Trigonal NpB2Si from first principles

NpB2Si was derived from NpB2C (R-3m) by replacing C by Si.

We optimised the atoms and lattice with plane-wave PBEsol in our DFT code, keeping the symmetry. We then ran PBEsol+SOC (VASP) on the result.

Computing times, on virtual CPUs of a shared AMD EPYC server
Method | k-points | One run
PBEsol (our DFT code) | 6×6×6 | 95 s on 1 CPU
PBEsol+SOC (VASP) | 6×6×6 | not given
r2SCAN (VASP) | 6×6×6 | not given
One run is the wall time to compute the 12-atom cell from scratch, at fixed geometry with those k-points, plus any analysis of its bands, orbitals and charges, which differs between methods.

A machine-learned potential finds that this structure, once disturbed, distorts and gains at least 349 meV per atom. In compounds of U, Np and Pu the orbital moment opposes the spin and is usually the larger, so a spin moment doesn't compare with a measured moment. Several 5f metals to which DFT gives moments, such as δ-Pu and UAl2, really have no magnetic order. Spin-orbit coupling is strong in a 5f shell, and a method leaves it out unless its name or settings say otherwise. Spin-orbit coupling splits 5f bands by about 1 eV, so the gaps, masses and densities of states of a method without it are rough. PBEsol: Without a Hubbard U, the 5f levels lie too near the Fermi level, and PBEsol's volumes for magnetic 5f compounds are typically 4 to 5% below the measured ones. PBEsol+SOC: Without a Hubbard U, the 5f levels lie too near the Fermi level. The density of states is a broadened average over interpolated bands, and can be 20% or more from the value at the Fermi level itself. Bulk NpB2Si was computed with parallel spins. At its relaxed geometry under PBEsol, the lower of two antiparallel starts ends within 15 meV per magnetic atom, so the true order is left open.

data_NpB2Si
_symmetry_space_group_name_H-M 'R-3m'
_symmetry_Int_Tables_number 166
_cell_length_a 7.313
_cell_length_b 7.313
_cell_length_c 11.322
_cell_angle_alpha 90
_cell_angle_beta 90
_cell_angle_gamma 120
loop_
_atom_site_label
_atom_site_fract_x
_atom_site_fract_y
_atom_site_fract_z
B1 0 0.2339 0.5
Si1 0 0.5 0.5
Np1 0 0 0
Np2 0 0 0.3272

Property | PBEsol | PBEsol+SOC
Formation energy (eV/atom) | 0.406 | n/a
Spin moment per atom (μB) | 0.87 | 0.72
Volume per atom (Å³) | 14.57 | n/a
Density of states within 0.4 eV of E_F (states/eV per atom) | 1.56 | 1.31

It has no band gap in PBEsol, and the states at the Fermi level are mainly Np f. r2SCAN in the program VASP disagrees on the density of states within 0.4 eV of E_F, giving 0.53 states/eV per atom. The hybrid HSE06 in our DFT code has no result, as its electronic state failed the program's own checks.

At 0 K, the machine-learned potential PET-OMat-S finds it unstable, with imaginary vibration at the zone centre (down to 167i cm⁻¹). In PBEsol it is unstable against its elements.